Computed properties of MgZrCoIn (P4222)

This crystal was derived from MgZrIrIn (F-43m) by replacing Ir by Co, then rearranging the Zr and In atoms into a pattern of space group P4222.

Structure relaxed by PBEsol in our DFT code. Also run on that structure: r2SCAN (VASP). Relaxed separately: the machine-learned potential PET-OMat-S.

Computing times, on virtual CPUs of a shared AMD EPYC server
Method | k-points | One run
PBEsol (our DFT code) | 5×5×5 | 74 s on 1 CPU
r2SCAN (VASP) | 5×5×5 | not given
HSE06 (VASP) | 3×3×3 | not given
PET-OMat-S | n/a | under 1 s on 1 CPU
PBEsol+DMFT (w2dynamics) | 6×6×6 | not given
One run is the wall time to compute the 16-atom cell from scratch, at fixed geometry with those k-points, plus any analysis of its bands, orbitals and charges, which differs between methods. DMFT's k-points and times are for primitive cells, which can have fewer atoms, and one run covers its bands and all the iterations of its loop.

The properties listed below are for a state with no moment on Co. The density of states is a broadened average over interpolated bands, and can be 20% or more from the value at the Fermi level itself.

The crystal is tetragonal (P4222). Its primitive cell in extended XYZ format, in Å:
16
Lattice="0 -6.5858 0 -6.5858 0 0 0 0 -6.4773" pbc="T T T"
Mg -0.041 -6.544 0
Mg -3.252 -6.544 -3.239
Mg -0.041 -3.334 -3.239
Mg -3.252 -3.334 0
Zr -1.646 -1.646 -1.619
Zr -4.939 -1.646 -4.858
Zr -4.939 -4.939 -4.858
Zr -4.939 -1.646 -1.619
In -1.646 -4.939 -4.858
In -4.939 -4.939 -1.619
In -1.646 -4.939 -1.619
In -1.646 -1.646 -4.858
Co -3.453 -3.133 -3.239
Co -6.426 -3.133 0
Co -3.453 -0.16 0
Co -6.426 -0.16 -3.239

Property | PBEsol | PET-OMat-S | r2SCAN
Formation energy (eV/atom) | −0.024 | −0.020 | n/a
Volume per atom (Å³) | 17.56 | 18.41 | n/a
Bulk modulus (GPa) | n/a | 82 | n/a
Density of states within 0.4 eV of E_F (states/eV per atom) | 0.59 | n/a | 0.48

It has no band gap in PBEsol, and the states at the Fermi level are mainly Zr d and Co d. Dynamical mean-field theory (PBEsol+DMFT in w2dynamics; U = 7.3 eV and J = 0.88 eV on Co d) describes the paramagnet at 600 K. Such results depend on U and J. The paramagnet is a Fermi liquid. It has a mass enhancement of 1.2 and no large unscreened d moment.

At 0 K, PBEsol finds no imaginary vibration at the zone centre. In PBEsol another ordering, of space group F-43m, lies 151 meV/atom lower.